Relaxed structures: Hf2S3Se

Sheets with different numbers of (100) layers were taken from layered Hf2S3Se, stacked as in the bulk. Indices refer to the conventional cell of the ordered crystal (Pm). On the hexagonal axes of the simpler crystal in which S and Se aren't told apart, (100) is of the type {0001}. Each sheet stands free in vacuum, and its atoms and in-plane lattice relaxed.

Hf2S3Se (Pm), relaxed in HSE06+D3 (VASP):
{"group": "Pm", "cell": {"a": 6.131, "b": 3.646, "c": 6.312, "beta": 90.12}, "sites": [["Hf", "1a", 0.993, 0, 0.9977], ["Hf", "1b", 0.9952, 0.5, 0.5022], ["S", "1a", 0.2268, 0, 0.667], ["S", "1a", 0.7656, 0, 0.3322], ["S", "1b", 0.7629, 0.5, 0.8337], ["Se", "1b", 0.2565, 0.5, 0.1671]]}

Hf2S3Se (Pm), relaxed in rVV10 (our DFT code):
{"group": "Pm", "cell": {"a": 5.965, "b": 3.701, "c": 6.401, "beta": 90.16}, "sites": [["Hf", "1a", 0.9911, 0, 0.9976], ["Hf", "1b", 0.9957, 0.5, 0.5024], ["S", "1a", 0.2372, 0, 0.6675], ["S", "1a", 0.7559, 0, 0.3326], ["S", "1b", 0.752, 0.5, 0.833], ["Se", "1b", 0.2682, 0.5, 0.1669]]}

A sheet of Hf2S3Se (Pm), 1 layer, relaxed in HSE06+D3 (VASP):
6
Lattice="3.6512 0 0 0 6.3205 0 0 0 16.0791" pbc="T T F"
S 1.826 1.044 6.528
S 0 4.222 6.538
Hf 0 0.013 7.941
Hf 1.826 3.147 7.946
S 0 2.11 9.364
Se 1.826 5.265 9.56

A sheet of Hf2S3Se (Pm), 1 layer, relaxed in rVV10 (our DFT code):
6
Lattice="3.703 0 0 0 6.4055 0 0 0 16.0791" pbc="T T F"
S 1.852 1.058 6.508
S 0 4.278 6.519
Hf 0 0.013 7.932
Hf 1.852 3.19 7.947
S 0 2.138 9.382
Se 1.852 5.336 9.59

A sheet of Hf2S3Se (Pm), 1 layer, relaxed in r2SCAN+D3(BJ) (our DFT code):
6
Lattice="3.668 0 0 0 6.3465 0 0 0 16.0791" pbc="T T F"
S 1.834 1.049 6.527
S 0 4.239 6.537
Hf 0 0.013 7.939
Hf 1.834 3.16 7.947
S 0 2.118 9.366
Se 1.834 5.287 9.56

A sheet of Hf2S3Se (Pm), 2 layers, relaxed in HSE06+D3 (VASP):
12
Lattice="3.6511 0 0 0 6.3206 0 0 0 22.0445" pbc="T T F"
S 1.826 1.048 6.412
S 0 4.222 6.425
Hf 0 0.016 7.825
Hf 1.826 3.149 7.835
S 0 2.111 9.254
Se 1.826 5.269 9.44
S 1.826 1.06 12.607
S 0 4.234 12.62
Hf 0 0.028 14.018
Hf 1.826 3.161 14.026
S 0 2.123 15.445
Se 1.826 5.28 15.638

A sheet of Hf2S3Se (Pm), 2 layers, relaxed in rVV10 (our DFT code):
12
Lattice="3.7015 0 0 0 6.4031 0 0 0 22.0445" pbc="T T F"
S 1.851 1.064 6.493
S 0 4.274 6.51
Hf 0 0.015 7.917
Hf 1.851 3.189 7.94
S 0 2.136 9.381
Se 1.851 5.339 9.57
S 1.851 1.076 12.48
S 0 4.289 12.497
Hf 0 0.029 13.906
Hf 1.851 3.203 13.926
S 0 2.15 15.36
Se 1.851 5.351 15.565

A sheet of Hf2S3Se (Pm), 2 layers, relaxed in r2SCAN+D3(BJ) (our DFT code):
12
Lattice="3.6645 0 0 0 6.3405 0 0 0 22.0445" pbc="T T F"
S 1.832 1.053 6.503
S 0 4.233 6.518
Hf 0 0.015 7.915
Hf 1.832 3.158 7.93
S 0 2.116 9.353
Se 1.832 5.286 9.531
S 1.832 1.065 12.511
S 0 4.246 12.526
Hf 0 0.028 13.922
Hf 1.832 3.171 13.936
S 0 2.129 15.355
Se 1.832 5.298 15.545

A sheet of Hf2S3Se (Pm), 3 layers, relaxed in HSE06+D3 (VASP):
18
Lattice="3.6477 0 0 0 6.3145 0 0 0 28.0098" pbc="T T F"
S 1.824 1.048 6.319
S 0 4.218 6.332
Hf 0 0.016 7.733
Hf 1.824 3.147 7.742
S 0 2.109 9.162
Se 1.824 5.264 9.348
S 1.824 1.064 12.492
S 0 4.231 12.507
Hf 0 0.031 13.903
Hf 1.824 3.16 13.915
S 0 2.123 15.334
Se 1.824 5.279 15.518
S 1.824 1.074 18.664
S 0 4.245 18.677
Hf 0 0.042 20.076
Hf 1.824 3.173 20.084
S 0 2.136 21.503
Se 1.824 5.29 21.697

A sheet of Hf2S3Se (Pm), 3 layers, relaxed in rVV10 (our DFT code):
18
Lattice="3.7015 0 0 0 6.4031 0 0 0 28.0098" pbc="T T F"
S 1.851 1.063 6.5
S 0 4.274 6.518
Hf 0 0.015 7.924
Hf 1.851 3.189 7.948
S 0 2.135 9.389
Se 1.851 5.339 9.577
S 1.851 1.082 12.466
S 0 4.286 12.489
Hf 0 0.032 13.891
Hf 1.851 3.203 13.919
S 0 2.149 15.36
Se 1.851 5.356 15.544
S 1.851 1.092 18.438
S 0 4.305 18.455
Hf 0 0.045 19.864
Hf 1.851 3.219 19.884
S 0 2.166 21.318
Se 1.851 5.367 21.523

A sheet of Hf2S3Se (Pm), 3 layers, relaxed in r2SCAN+D3(BJ) (our DFT code):
18
Lattice="3.6634 0 0 0 6.338 0 0 0 28.0098" pbc="T T F"
S 1.832 1.053 6.494
S 0 4.232 6.509
Hf 0 0.016 7.906
Hf 1.832 3.157 7.921
S 0 2.115 9.345
Se 1.832 5.284 9.522
S 1.832 1.07 12.488
S 0 4.244 12.508
Hf 0 0.031 13.899
Hf 1.832 3.171 13.919
S 0 2.128 15.341
Se 1.832 5.301 15.515
S 1.832 1.08 18.485
S 0 4.26 18.5
Hf 0 0.044 19.896
Hf 1.832 3.186 19.91
S 0 2.144 21.329
Se 1.832 5.312 21.52

A sheet of Hf2S3Se (Pm), 4 layers, relaxed in HSE06+D3 (VASP):
24
Lattice="3.6484 0 0 0 6.3165 0 0 0 33.9751" pbc="T T F"
S 1.824 1.049 6.41
S 0 4.219 6.423
Hf 0 0.016 7.821
Hf 1.824 3.147 7.832
S 0 2.11 9.25
Se 1.824 5.266 9.433
S 1.824 1.065 12.471
S 0 4.232 12.488
Hf 0 0.031 13.879
Hf 1.824 3.161 13.893
S 0 2.123 15.309
Se 1.824 5.282 15.488
S 1.824 1.08 18.483
S 0 4.247 18.5
Hf 0 0.047 19.891
Hf 1.824 3.176 19.905
S 0 2.139 21.321
Se 1.824 5.297 21.501
S 1.824 1.09 24.543
S 0 4.262 24.555
Hf 0 0.058 25.953
Hf 1.824 3.189 25.96
S 0 2.153 27.378
Se 1.824 5.307 27.571

A sheet of Hf2S3Se (Pm), 4 layers, relaxed in rVV10 (our DFT code):
24
Lattice="3.703 0 0 0 6.4061 0 0 0 33.9751" pbc="T T F"
S 1.851 1.065 6.555
S 0 4.276 6.573
Hf 0 0.016 7.977
Hf 1.851 3.191 8.002
S 0 2.137 9.443
Se 1.851 5.342 9.629
S 1.851 1.083 12.49
S 0 4.288 12.515
Hf 0 0.032 13.913
Hf 1.851 3.204 13.943
S 0 2.15 15.382
Se 1.851 5.359 15.564
S 1.851 1.1 18.409
S 0 4.304 18.434
Hf 0 0.048 19.833
Hf 1.851 3.22 19.862
S 0 2.166 21.301
Se 1.851 5.375 21.483
S 1.851 1.108 24.35
S 0 4.322 24.368
Hf 0 0.061 25.776
Hf 1.851 3.236 25.796
S 0 2.183 27.229
Se 1.851 5.385 27.434

A sheet of Hf2S3Se (Pm), 4 layers, relaxed in r2SCAN+D3(BJ) (our DFT code):
24
Lattice="3.663 0 0 0 6.3369 0 0 0 33.9751" pbc="T T F"
S 1.832 1.053 6.52
S 0 4.231 6.535
Hf 0 0.016 7.932
Hf 1.832 3.157 7.947
S 0 2.115 9.37
Se 1.832 5.284 9.547
S 1.832 1.071 12.493
S 0 4.243 12.514
Hf 0 0.031 13.903
Hf 1.832 3.171 13.924
S 0 2.128 15.345
Se 1.832 5.3 15.518
S 1.832 1.086 18.449
S 0 4.258 18.47
Hf 0 0.047 19.858
Hf 1.832 3.186 19.88
S 0 2.143 21.301
Se 1.832 5.316 21.474
S 1.832 1.096 24.425
S 0 4.275 24.44
Hf 0 0.059 25.836
Hf 1.832 3.201 25.85
S 0 2.159 27.269
Se 1.832 5.327 27.459
